Trigonal Mn3Co3N8 from first principles

Mn3Co3N8 was derived from Mn3Co3O8 (R-3m; itself made from Co3O4 by substitution) by replacing O by N.

VASP relaxed the cell in PBE, with PBE PAW potentials (N, Mn_pv, Co), a 520 eV cutoff, Gaussian smearing of 0.1 eV.

Computing times, on virtual CPUs of a shared server
Method | k-points | One run
PBE (VASP) | 7×7×7 | 2.2 min on 8 CPUs
One run is the wall time to compute the 14-atom cell from scratch, at fixed geometry with those k-points, plus any analysis of its bands, orbitals and charges, which differs between methods.

The density of states is a broadened average over interpolated bands, and can be 20% or more from the value at the Fermi level itself. The formation energy's elemental references include antiferromagnetic fcc Mn. Bulk Mn3Co3N8 was computed with one antiparallel order, which can lower its symmetry. At its relaxed geometry under PBE, the parallel order ends within 15 meV per magnetic atom, so the true order is left open.

The crystal is trigonal (R-3m). Its primitive cell in extended XYZ format, in Å:
14
Lattice="0 3.2919 4.5614 -2.8508 -1.6459 4.5614 2.8508 -1.6459 4.5614" pbc="T T T"
N 1.499 -0.865 5.723
N 1.499 0.865 7.962
N 0 0 10.334
N 0 -1.731 7.962
N 0 0 3.351
N 0 1.731 5.723
N -1.499 0.865 7.962
N -1.499 -0.865 5.723
Mn 0 1.646 2.281
Mn -1.425 -0.823 2.281
Mn 1.425 -0.823 2.281
Co 0 0 0
Co 0 0 8.52
Co 0 0 5.164

In PBE it is unstable against its elements.

Formation energy (eV/atom): PBE gives 0.139
Spin moment per atom (μB): PBE gives 0.32
Volume per atom (Å³): PBE gives 9.17
Density of states within 0.4 eV of E_F (states/eV per atom): PBE gives 0.65

It has no band gap in PBE, and the states at the Fermi level are mainly Co d and Mn d. In GPAW, PBE gives a formation energy of 0.208 eV/atom. Local-orbital PBE in the program SIESTA disagrees on the formation energy, giving −0.056 eV/atom.